Relaxed structures: Ta2TiO6

Films of Ta2TiO6 with (001) faces were cut to different thicknesses. Each has the bulk's composition, and bare surfaces. The in-plane lattice was held at the bulk's, and all atoms relaxed.

The (001) surface of Ta2TiO6 (P42/mnm), 4.4 Å film, spin-polarized, relaxed in r2SCAN:
9
Lattice="4.7804 0 0 0 4.7804 0 0 0 15.9926" pbc="T T F"
O 3.742 1.038 6.582
O 1.038 3.742 6.582
Ta 2.39 2.39 6.737
Ti 0 0 7.996
O 1.325 1.325 7.996
O 3.455 3.455 7.996
Ta 2.39 2.39 9.256
O 3.742 1.038 9.411
O 1.038 3.742 9.411

The (001) surface of Ta2TiO6 (P42/mnm), 4.4 Å film, spin-polarized, relaxed in PBEsol:
9
Lattice="4.788 0 0 0 4.788 0 0 0 15.9926" pbc="T T F"
O 3.748 1.04 6.591
O 1.04 3.748 6.591
Ta 2.394 2.394 6.738
Ti 0 0 7.996
O 1.33 1.33 7.996
O 3.458 3.458 7.996
Ta 2.394 2.394 9.255
O 3.748 1.04 9.401
O 1.04 3.748 9.401

The (001) surface of Ta2TiO6 (P42/mnm), 8.9 Å film, spin-polarized, relaxed in r2SCAN:
18
Lattice="4.7804 0 0 0 4.7804 0 0 0 20.4386" pbc="T T F"
O 3.72 1.06 6.474
O 1.06 3.72 6.474
Ta 2.39 2.39 6.938
Ti 0 0 7.597
O 1.302 1.302 8.111
O 3.478 3.478 8.111
O 3.798 0.982 9.396
O 0.982 3.798 9.396
Ta 2.39 2.39 9.592
Ta 0 0 10.846
O 1.408 1.408 11.042
O 3.372 3.372 11.042
O 3.692 1.088 12.327
O 1.088 3.692 12.327
Ti 2.39 2.39 12.841
Ta 0 0 13.5
O 1.33 1.33 13.965
O 3.451 3.451 13.965

The (001) surface of Ta2TiO6 (P42/mnm), 8.9 Å film, spin-polarized, relaxed in PBEsol:
18
Lattice="4.788 0 0 0 4.788 0 0 0 20.4386" pbc="T T F"
O 3.721 1.067 6.485
O 1.067 3.721 6.485
Ta 2.394 2.394 6.957
Ti 0 0 7.601
O 1.309 1.309 8.131
O 3.479 3.479 8.131
O 3.803 0.985 9.385
O 0.985 3.803 9.385
Ta 2.394 2.394 9.611
Ta 0 0 10.828
O 1.409 1.409 11.054
O 3.379 3.379 11.054
O 3.703 1.085 12.307
O 1.085 3.703 12.307
Ti 2.394 2.394 12.837
Ta 0 0 13.481
O 1.327 1.327 13.954
O 3.461 3.461 13.954

The (001) surface of Ta2TiO6 (P42/mnm), 13.3 Å film, spin-polarized, relaxed in r2SCAN:
27
Lattice="4.7804 0 0 0 4.7804 0 0 0 24.8845" pbc="T T F"
O 3.722 1.059 6.403
O 1.059 3.722 6.403
Ta 2.39 2.39 6.83
Ti 0 0 7.541
O 1.31 1.31 8.045
O 3.471 3.471 8.045
Ta 2.39 2.39 9.442
O 3.81 0.971 9.473
O 0.971 3.81 9.473
Ta 0 0 10.869
O 1.415 1.415 10.967
O 3.365 3.365 10.967
O 3.873 0.907 12.442
Ti 2.39 2.39 12.442
O 0.907 3.873 12.442
O 1.415 1.415 13.918
O 3.365 3.365 13.918
Ta 0 0 14.016
O 3.81 0.971 15.412
Ta 2.39 2.39 15.442
O 0.971 3.81 15.412
O 1.31 1.31 16.839
O 3.471 3.471 16.839
Ti 0 0 17.343
Ta 2.39 2.39 18.054
O 3.722 1.059 18.481
O 1.059 3.722 18.481

The (001) surface of Ta2TiO6 (P42/mnm), 13.3 Å film, spin-polarized, relaxed in PBEsol (doubtful):
27
Lattice="4.788 0 0 0 4.788 0 0 0 24.8845" pbc="T T F"
O 3.727 1.061 6.462
O 1.061 3.727 6.462
Ta 2.394 2.394 6.885
Ti 0 0 7.59
O 1.317 1.317 8.095
O 3.471 3.471 8.095
O 3.818 0.97 9.492
Ta 2.394 2.394 9.503
O 0.97 3.818 9.492
Ta 0 0 10.878
O 1.418 1.418 11.014
O 3.37 3.37 11.014
O 3.86 0.928 12.442
Ti 2.394 2.394 12.442
O 0.928 3.86 12.442
O 1.418 1.418 13.87
O 3.37 3.37 13.87
Ta 0 0 14.007
O 3.818 0.97 15.392
Ta 2.394 2.394 15.382
O 0.97 3.818 15.392
O 1.317 1.317 16.789
O 3.471 3.471 16.789
Ti 0 0 17.294
Ta 2.394 2.394 17.999
O 3.727 1.061 18.422
O 1.061 3.727 18.422

The (001) surface of Ta2TiO6 (P42/mnm), 17.8 Å film, spin-polarized, relaxed in r2SCAN:
36
Lattice="4.7804 0 0 0 4.7804 0 0 0 29.3304" pbc="T T F"
O 3.719 1.061 6.343
O 1.061 3.719 6.343
Ta 2.39 2.39 6.783
Ti 0 0 7.468
O 1.305 1.305 7.994
O 3.475 3.475 7.994
O 3.81 0.97 9.414
Ta 2.39 2.39 9.398
O 0.97 3.81 9.414
Ta 0 0 10.772
O 1.41 1.41 10.913
O 3.37 3.37 10.913
O 3.857 0.924 12.391
Ti 2.39 2.39 12.422
O 0.924 3.857 12.391
Ta 0 0 13.91
O 1.412 1.412 13.984
O 3.368 3.368 13.984
O 3.803 0.978 15.347
O 0.978 3.803 15.347
Ta 2.39 2.39 15.42
Ti 0 0 16.909
O 1.467 1.467 16.939
O 3.314 3.314 16.939
O 3.801 0.98 18.417
O 0.98 3.801 18.417
Ta 2.39 2.39 18.558
Ta 0 0 19.932
O 1.42 1.42 19.916
O 3.36 3.36 19.916
O 3.696 1.085 21.336
O 1.085 3.696 21.336
Ti 2.39 2.39 21.863
Ta 0 0 22.547
O 1.329 1.329 22.988
O 3.451 3.451 22.988

The (001) surface of Ta2TiO6 (P42/mnm), 17.8 Å film, spin-polarized, relaxed in PBEsol:
36
Lattice="4.788 0 0 0 4.788 0 0 0 29.3304" pbc="T T F"
O 3.725 1.063 6.436
O 1.063 3.725 6.436
Ta 2.394 2.394 6.869
Ti 0 0 7.556
O 1.314 1.314 8.076
O 3.474 3.474 8.076
O 3.816 0.972 9.467
Ta 2.394 2.394 9.488
O 0.972 3.816 9.467
Ta 0 0 10.829
O 1.413 1.413 10.999
O 3.375 3.375 10.999
O 3.852 0.936 12.421
Ti 2.394 2.394 12.437
O 0.936 3.852 12.421
Ta 0 0 13.919
O 1.423 1.423 13.953
O 3.365 3.365 13.953
O 3.817 0.971 15.378
Ta 2.394 2.394 15.411
O 0.971 3.817 15.378
Ti 0 0 16.893
O 1.458 1.458 16.91
O 3.33 3.33 16.91
O 3.807 0.981 18.331
O 0.981 3.807 18.331
Ta 2.394 2.394 18.501
Ta 0 0 19.843
O 1.422 1.422 19.864
O 3.366 3.366 19.864
O 3.708 1.08 21.255
O 1.08 3.708 21.255
Ti 2.394 2.394 21.774
Ta 0 0 22.462
O 1.331 1.331 22.895
O 3.457 3.457 22.895
